Relaxed structures: BaTaSbO6

One point defect at a time was put into BaTaSbO6: O vacancy; O interstitial; Sb interstitial. The perfect cell has 27 atoms. Its lattice was held, and the atoms relaxed.

A neutral O vacancy in BaTaSbO6 (P312), 27-atom cell, relaxed in PBEsol (VASP):
26
Lattice="2.6864 -4.653 -5.6901 -5.3729 0 -5.6901 2.6864 4.653 -5.6901" pbc="T T T"
Sb 0.08 -0.036 -14.182
O 1.25 1.265 -13.234
O -1.534 0.299 -13.063
O 0.737 -1.545 -13.036
Ba 0.059 2.899 -11.398
O -0.789 -1.421 -9.869
O -1.022 -4.513 -9.742
O 1.637 0.273 -9.68
O 4.388 1.256 -9.655
O -1.107 1.329 -9.564
O -3.321 3.053 -9.481
Ta -0.084 -2.945 -9.042
Sb -0.007 0.053 -8.564
Ta 2.756 1.556 -8.562
Ta -2.749 1.537 -8.264
O 0.61 -1.652 -7.681
O -1.61 0.166 -7.372
O 1.125 1.18 -7.368
O 3.215 3.01 -7.305
O -4.242 1.33 -7.093
Ba 2.384 -1.279 -5.707
Ba 0.172 3.063 -5.652
O -1.194 1.356 -4.285
O -0.471 -1.594 -3.983
O 1.491 0.371 -3.763
Sb -0.134 0.025 -2.651

A neutral O interstitial in BaTaSbO6 (P312), 27-atom cell, relaxed in PBEsol (VASP):
28
Lattice="2.6864 -4.653 -5.6901 -5.3729 0 -5.6901 2.6864 4.653 -5.6901" pbc="T T T"
Sb -0.076 -0.142 -14.306
O -1.668 0.106 -13.15
O 0.707 1.508 -13.22
O 0.573 -1.61 -13.124
O 1.732 0.923 -12.356
Ba -2.57 -1.653 -11.324
Ba 0.02 3.158 -11.248
O 4.305 1.159 -9.72
O -3.222 2.95 -9.73
O -0.518 -1.696 -9.57
O 1.68 0.147 -9.622
O -0.999 1.163 -9.648
O -0.994 -4.481 -9.447
Sb 0.055 -0.122 -8.514
Ta -2.615 1.442 -8.527
Ta 2.693 1.463 -8.53
Ta 0.088 -3.226 -8.323
O -1.562 0.211 -7.369
O 1.072 1.236 -7.425
O 3.405 2.955 -7.409
O 1.221 -4.546 -7.299
O 0.675 -1.607 -7.336
O -4.192 1.151 -7.344
Ba -0.069 2.982 -5.671
O -0.53 -1.626 -3.937
O 1.699 0.17 -3.94
O -1.012 1.205 -3.804
Sb 0.101 -0.117 -2.776

A neutral Sb interstitial in BaTaSbO6 (P312), 27-atom cell, spin-polarized, relaxed in PBEsol (VASP):
28
Lattice="2.6864 -4.653 -5.6901 -5.3729 0 -5.6901 2.6864 4.653 -5.6901" pbc="T T T"
Sb 0 0 -14.019
O 0.713 -1.791 -12.968
O -1.908 0.279 -12.968
O 1.194 1.513 -12.969
Ba -2.701 -2.103 -11.341
Ba 3.173 -1.288 -11.342
Ba -0.471 3.391 -11.341
Sb 0.001 0 -10.764
O -0.618 -1.575 -9.773
O 1.674 0.251 -9.773
O -1.054 1.323 -9.772
O -1.103 -4.201 -9.577
O 4.19 1.146 -9.576
O -3.086 3.056 -9.577
Ta 0.011 -2.935 -8.513
Ta -2.548 1.458 -8.513
Ta 2.537 1.478 -8.513
O 1.125 -4.251 -7.477
O -4.244 1.151 -7.477
O 3.118 3.1 -7.477
O 0.801 -1.493 -7.429
O -1.694 0.051 -7.43
O 0.892 1.44 -7.43
Sb -0.001 0 -6.427
O -0.708 -1.57 -4.023
O 1.714 0.173 -4.024
O -1.006 1.399 -4.023
Sb 0 0 -3
